Relaxed structures: Sc3Ir2Zn

Films of Sc3Ir2Zn with (101) faces were cut to different thicknesses. Each has the bulk's composition, and bare surfaces. Indices refer to the conventional cell of the ordered crystal (P4/mmm). On the cubic axes of the simpler crystal in which Zn and Ir aren't told apart, (101) is of the type {310}. The in-plane lattice was held at the bulk's, and all atoms relaxed.

Sc3Ir2Zn (P4/mmm), relaxed in r2SCAN+D3(BJ)-ATM:
{"group": "P4/mmm", "cell": {"a": 3.196, "c": 9.977}, "sites": [["Ir", "2h", 0.5, 0.5, 0.165], ["Sc", "1a", 0, 0, 0], ["Sc", "2g", 0, 0, 0.3242], ["Zn", "1d", 0.5, 0.5, 0.5]]}

The (101) surface of Sc3Ir2Zn (P4/mmm), 6.1 Å film, relaxed in r2SCAN:
12
Lattice="10.5315 0 0 0 3.204 0 0 0 18.0624" pbc="T T F"
Sc 6.515 0 6.508
Ir 1.318 1.602 7.005
Zn 3.993 1.602 6.969
Sc 9.761 0 7.529
Ir 7.583 1.602 8.306
Sc 2.174 0 8.77
Sc 5.417 0 9.292
Ir 0.008 1.602 9.756
Sc 8.361 0 10.533
Zn 3.597 1.602 11.093
Ir 6.272 1.602 11.057
Sc 1.076 0 11.555

The (101) surface of Sc3Ir2Zn (P4/mmm), 6.1 Å film, relaxed in PBEsol:
12
Lattice="10.4306 0 0 0 3.1821 0 0 0 18.0624" pbc="T T F"
Sc 6.479 0 6.537
Ir 1.313 1.591 7.017
Zn 3.957 1.591 7.006
Sc 9.665 0 7.516
Ir 7.518 1.591 8.334
Sc 2.155 0 8.785
Sc 5.363 0 9.277
Ir 0 1.591 9.728
Sc 8.283 0 10.546
Ir 6.204 1.591 11.045
Zn 3.56 1.591 11.057
Sc 1.038 0 11.525

The (101) surface of Sc3Ir2Zn (P4/mmm), 6.1 Å film, relaxed in r2SCAN+D3(BJ)-ATM:
12
Lattice="10.4751 0 0 0 3.196 0 0 0 18.0624" pbc="T T F"
Sc 6.467 0 6.514
Ir 1.312 1.598 6.991
Zn 3.981 1.598 6.976
Sc 9.704 0 7.525
Ir 7.54 1.598 8.318
Sc 2.168 0 8.761
Sc 5.382 0 9.302
Ir 0.01 1.598 9.744
Sc 8.321 0 10.537
Zn 3.569 1.598 11.086
Ir 6.238 1.598 11.071
Sc 1.083 0 11.548

The (101) surface of Sc3Ir2Zn (P4/mmm), 9.1 Å film, relaxed in r2SCAN:
18
Lattice="10.5315 0 0 0 3.204 0 0 0 21.0928" pbc="T T F"
Sc 6.445 0 6.628
Ir 1.163 1.602 6.828
Zn 4.08 1.602 7.062
Sc 9.695 0 7.482
Ir 7.531 1.602 8.432
Sc 2.164 0 8.541
Sc 5.467 0 9.507
Ir 0.101 1.602 9.606
Sc 8.571 0 10.546
Zn 3.305 1.602 10.546
Ir 6.51 1.602 11.486
Sc 1.143 0 11.586
Sc 4.446 0 12.552
Ir 9.611 1.602 12.66
Sc 7.447 0 13.611
Zn 2.53 1.602 14.031
Ir 5.447 1.602 14.265
Sc 0.165 0 14.464

The (101) surface of Sc3Ir2Zn (P4/mmm), 9.1 Å film, relaxed in PBEsol:
18
Lattice="10.4306 0 0 0 3.1821 0 0 0 21.0928" pbc="T T F"
Sc 6.398 0 6.663
Ir 1.188 1.591 6.849
Zn 4.011 1.591 7.084
Sc 9.612 0 7.484
Ir 7.469 1.591 8.455
Sc 2.145 0 8.571
Sc 5.415 0 9.502
Ir 0.095 1.591 9.606
Sc 8.489 0 10.546
Zn 3.273 1.591 10.546
Ir 6.452 1.591 11.487
Sc 1.132 0 11.59
Sc 4.402 0 12.522
Ir 9.509 1.591 12.638
Sc 7.366 0 13.609
Zn 2.536 1.591 14.008
Ir 5.359 1.591 14.244
Sc 0.149 0 14.43

The (101) surface of Sc3Ir2Zn (P4/mmm), 9.1 Å film, relaxed in r2SCAN+D3(BJ)-ATM:
18
Lattice="10.4751 0 0 0 3.196 0 0 0 21.0928" pbc="T T F"
Sc 6.409 0 6.63
Ir 1.173 1.598 6.829
Zn 4.057 1.598 7.075
Sc 9.646 0 7.484
Ir 7.493 1.598 8.437
Sc 2.159 0 8.553
Sc 5.431 0 9.502
Ir 0.103 1.598 9.608
Sc 8.525 0 10.546
Zn 3.287 1.598 10.546
Ir 6.472 1.598 11.484
Sc 1.144 0 11.591
Sc 4.416 0 12.54
Ir 9.557 1.598 12.655
Sc 7.404 0 13.609
Zn 2.518 1.598 14.018
Ir 5.402 1.598 14.264
Sc 0.166 0 14.463

The (101) surface of Sc3Ir2Zn (P4/mmm), 12.1 Å film, relaxed in r2SCAN:
24
Lattice="10.5315 0 0 0 3.204 0 0 0 24.1233" pbc="T T F"
Sc 6.306 0 6.624
Zn 3.87 1.602 6.617
Ir 1.215 1.602 6.783
Sc 9.675 0 7.425
Ir 7.505 1.602 8.395
Sc 2.207 0 8.517
Sc 5.467 0 9.546
Ir 0.059 1.602 9.511
Sc 8.551 0 10.502
Zn 3.319 1.602 10.668
Sc 1.099 0 11.477
Ir 6.498 1.602 11.549
Sc 4.531 0 12.646
Ir 9.663 1.602 12.574
Zn 2.311 1.602 13.455
Sc 7.611 0 13.622
Sc 0.163 0 14.578
Ir 5.571 1.602 14.612
Sc 3.423 0 15.607
Ir 8.656 1.602 15.728
Sc 6.487 0 16.698
Ir 4.415 1.602 17.341
Sc 9.855 0 17.499
Zn 1.76 1.602 17.506

The (101) surface of Sc3Ir2Zn (P4/mmm), 12.1 Å film, relaxed in PBEsol:
24
Lattice="10.4306 0 0 0 3.1821 0 0 0 24.1233" pbc="T T F"
Sc 6.285 0 6.658
Zn 3.861 1.591 6.726
Ir 1.219 1.591 6.829
Sc 9.592 0 7.446
Ir 7.447 1.591 8.433
Sc 2.193 0 8.557
Sc 5.412 0 9.542
Ir 0.052 1.591 9.527
Sc 8.469 0 10.519
Zn 3.302 1.591 10.68
Sc 1.092 0 11.479
Ir 6.429 1.591 11.549
Sc 4.484 0 12.644
Ir 9.578 1.591 12.574
Zn 2.274 1.591 13.444
Sc 7.538 0 13.605
Sc 0.164 0 14.581
Ir 5.524 1.591 14.596
Sc 3.383 0 15.566
Ir 8.56 1.591 15.69
Sc 6.415 0 16.677
Ir 4.357 1.591 17.295
Zn 1.715 1.591 17.397
Sc 9.721 0 17.465

The (101) surface of Sc3Ir2Zn (P4/mmm), 12.1 Å film, relaxed in r2SCAN+D3(BJ)-ATM:
24
Lattice="10.4751 0 0 0 3.196 0 0 0 24.1233" pbc="T T F"
Sc 6.288 0 6.627
Zn 3.873 1.598 6.678
Ir 1.219 1.598 6.793
Sc 9.628 0 7.436
Ir 7.472 1.598 8.407
Sc 2.201 0 8.536
Sc 5.43 0 9.538
Ir 0.063 1.598 9.522
Sc 8.505 0 10.51
Zn 3.304 1.598 10.67
Sc 1.101 0 11.485
Ir 6.459 1.598 11.546
Sc 4.499 0 12.638
Ir 9.616 1.598 12.578
Zn 2.295 1.598 13.453
Sc 7.57 0 13.614
Sc 0.17 0 14.586
Ir 5.537 1.598 14.601
Sc 3.398 0 15.587
Ir 8.603 1.598 15.716
Sc 6.447 0 16.687
Ir 4.381 1.598 17.331
Zn 1.726 1.598 17.445
Sc 9.786 0 17.496
